Relaxed structures: LiAlSi

One point defect at a time was put into LiAlSi: Li-on-Al antisite; Si-on-Al antisite; Li-on-Si antisite. The perfect cell has 24 atoms. Its lattice was held, and the atoms relaxed.

LiAlSi (P4/nmm), relaxed in r2SCAN:
{"group": "P4/nmm", "origin": 2, "cell": {"a": 3.999, "c": 6.668}, "sites": [["Al", "2a", 0.25, 0.75, 0], ["Li", "2c", 0.25, 0.25, 0.6368], ["Si", "2c", 0.25, 0.25, 0.2345]]}

A neutral Li-on-Al antisite in LiAlSi (P4/nmm), 24-atom cell, relaxed in r2SCAN:
{"group": "I-4m2", "cell": {"a": 7.998, "c": 13.335}, "sites": [["Al", "2b", 0, 0, 0.5], ["Al", "4f", 0, 0.5, 0.5044], ["Al", "8g", 0.2442, 0.2442, 0], ["Li", "2a", 0, 0, 0], ["Li", "8i", 0, 0.2389, 0.1814], ["Li", "8i", 0, 0.2681, 0.6821], ["Si", "8i", 0, 0.2498, 0.8798], ["Si", "8i", 0, 0.252, 0.383]]}

A neutral Li-on-Al antisite in LiAlSi (P4/nmm), 24-atom cell, relaxed in PBEsol:
{"group": "I-4m2", "cell": {"a": 7.952, "c": 13.238}, "sites": [["Al", "2b", 0, 0, 0.5], ["Al", "4f", 0, 0.5, 0.5051], ["Al", "8g", 0.2434, 0.2434, 0], ["Li", "2a", 0, 0, 0], ["Li", "8i", 0, 0.2412, 0.1797], ["Li", "8i", 0, 0.2648, 0.6802], ["Si", "8i", 0, 0.2485, 0.8774], ["Si", "8i", 0, 0.2525, 0.3811]]}

A neutral Si-on-Al antisite in LiAlSi (P4/nmm), 24-atom cell, relaxed in r2SCAN:
{"group": "I-4m2", "cell": {"a": 7.998, "c": 13.335}, "sites": [["Al", "2b", 0, 0, 0.5], ["Al", "4f", 0, 0.5, 0.5007], ["Al", "8g", 0.2487, 0.2487, 0.5], ["Li", "8i", 0, 0.2396, 0.6829], ["Li", "8i", 0, 0.2582, 0.1807], ["Si", "2a", 0, 0, 0], ["Si", "8i", 0, 0.2427, 0.885], ["Si", "8i", 0, 0.2503, 0.3827]]}

A neutral Si-on-Al antisite in LiAlSi (P4/nmm), 24-atom cell, relaxed in PBEsol:
{"group": "I-4m2", "cell": {"a": 7.952, "c": 13.238}, "sites": [["Al", "2b", 0, 0, 0.5], ["Al", "4f", 0, 0.5, 0.5019], ["Al", "8g", 0.2491, 0.2491, 0.5], ["Li", "8i", 0, 0.2424, 0.6814], ["Li", "8i", 0, 0.2583, 0.1798], ["Si", "2a", 0, 0, 0], ["Si", "8i", 0, 0.2419, 0.882], ["Si", "8i", 0, 0.2504, 0.3803]]}

A neutral Li-on-Si antisite in LiAlSi (P4/nmm), 24-atom cell, relaxed in r2SCAN:
{"group": "I4mm", "cell": {"a": 7.998, "c": 13.335}, "sites": [["Al", "8d", 0, 0.2441, 0.9979], ["Al", "8d", 0, 0.2546, 0.4976], ["Li", "2a", 0, 0, 0.1384], ["Li", "2a", 0, 0, 0.3483], ["Li", "2a", 0, 0, 0.8211], ["Li", "4b", 0, 0.5, 0.3185], ["Li", "8c", 0.2306, 0.2306, 0.6783], ["Si", "2a", 0, 0, 0.6127], ["Si", "4b", 0, 0.5, 0.1171], ["Si", "8c", 0.2469, 0.2469, 0.3782]]}

A neutral Li-on-Si antisite in LiAlSi (P4/nmm), 24-atom cell, relaxed in PBEsol:
{"group": "I4mm", "cell": {"a": 7.952, "c": 13.238}, "sites": [["Al", "8d", 0, 0.2449, 0.9974], ["Al", "8d", 0, 0.2538, 0.4982], ["Li", "2a", 0, 0, 0.1415], ["Li", "2a", 0, 0, 0.3474], ["Li", "2a", 0, 0, 0.8213], ["Li", "4b", 0, 0.5, 0.3202], ["Li", "8c", 0.2309, 0.2309, 0.6771], ["Si", "2a", 0, 0, 0.6156], ["Si", "4b", 0, 0.5, 0.1195], ["Si", "8c", 0.2464, 0.2464, 0.376]]}
